Relaxed structures: KI

In KI, one I atom in 16 was replaced by Br or Te. All runs used one cell of 32 atoms, in which the atoms and the lattice relaxed.

KI (Pm-3m), relaxed in LAK (VASP):
{"group": "Pm-3m", "cell": {"a": 4.297}, "sites": [["I", "1b", 0.5, 0.5, 0.5], ["K", "1a", 0, 0, 0]]}

KI (Pm-3m), relaxed in revPBE+D3(BJ) (SIESTA):
{"group": "Pm-3m", "cell": {"a": 4.243}, "sites": [["I", "1b", 0.5, 0.5, 0.5], ["K", "1a", 0, 0, 0]]}

Br substituting for I in KI (Pm-3m), 1 in 16, relaxed in PBEsol (Quantum ESPRESSO):
{"group": "Fm-3m", "cell": {"a": 16.843}, "sites": [["Br", "4a", 0, 0, 0], ["I", "4b", 0, 0, 0.5], ["I", "8c", 0.25, 0.25, 0.25], ["I", "24d", 0, 0.25, 0.25], ["I", "24e", 0, 0, 0.2483], ["K", "32f", 0.1228, 0.1228, 0.1228], ["K", "32f", 0.1258, 0.1258, 0.3742]]}

Br substituting for I in KI (Pm-3m), 1 in 16, relaxed in LAK (VASP):
{"group": "Fm-3m", "cell": {"a": 17.115}, "sites": [["Br", "4a", 0, 0, 0], ["I", "4b", 0, 0, 0.5], ["I", "8c", 0.25, 0.25, 0.25], ["I", "24d", 0, 0.25, 0.25], ["I", "24e", 0, 0, 0.2475], ["K", "32f", 0.1225, 0.1225, 0.1225], ["K", "32f", 0.1259, 0.1259, 0.3741]]}

Br substituting for I in KI (Pm-3m), 1 in 16, relaxed in revPBE+D3(BJ) (SIESTA):
{"group": "Fm-3m", "cell": {"a": 16.915}, "sites": [["Br", "4a", 0, 0, 0], ["I", "4b", 0, 0, 0.5], ["I", "8c", 0.25, 0.25, 0.25], ["I", "24d", 0, 0.25, 0.25], ["I", "24e", 0, 0, 0.2485], ["K", "32f", 0.1227, 0.1227, 0.1227], ["K", "32f", 0.1258, 0.1258, 0.3742]]}

Te substituting for I in KI (Pm-3m), 1 in 16, spin-polarized, relaxed in PBEsol (Quantum ESPRESSO):
{"group": "Fm-3m", "cell": {"a": 16.893}, "sites": [["I", "4b", 0, 0, 0.5], ["I", "8c", 0.25, 0.25, 0.25], ["I", "24d", 0, 0.25, 0.25], ["I", "24e", 0, 0, 0.2504], ["K", "32f", 0.1246, 0.1246, 0.1246], ["K", "32f", 0.1256, 0.1256, 0.3744], ["Te", "4a", 0, 0, 0]]}

Te substituting for I in KI (Pm-3m), 1 in 16, spin-polarized, relaxed in LAK (VASP):
{"group": "Fm-3m", "cell": {"a": 17.197}, "sites": [["I", "4b", 0, 0, 0.5], ["I", "8c", 0.25, 0.25, 0.25], ["I", "24d", 0, 0.25, 0.25], ["I", "24e", 0, 0, 0.2507], ["K", "32f", 0.1252, 0.1252, 0.3748], ["K", "32f", 0.1253, 0.1253, 0.1253], ["Te", "4a", 0, 0, 0]]}

Te substituting for I in KI (Pm-3m), 1 in 16, spin-polarized, relaxed in revPBE+D3(BJ) (SIESTA):
{"group": "Fm-3m", "cell": {"a": 16.965}, "sites": [["I", "4b", 0, 0, 0.5], ["I", "8c", 0.25, 0.25, 0.25], ["I", "24d", 0, 0.25, 0.25], ["I", "24e", 0, 0, 0.2502], ["K", "32f", 0.1248, 0.1248, 0.1248], ["K", "32f", 0.1255, 0.1255, 0.3745], ["Te", "4a", 0, 0, 0]]}
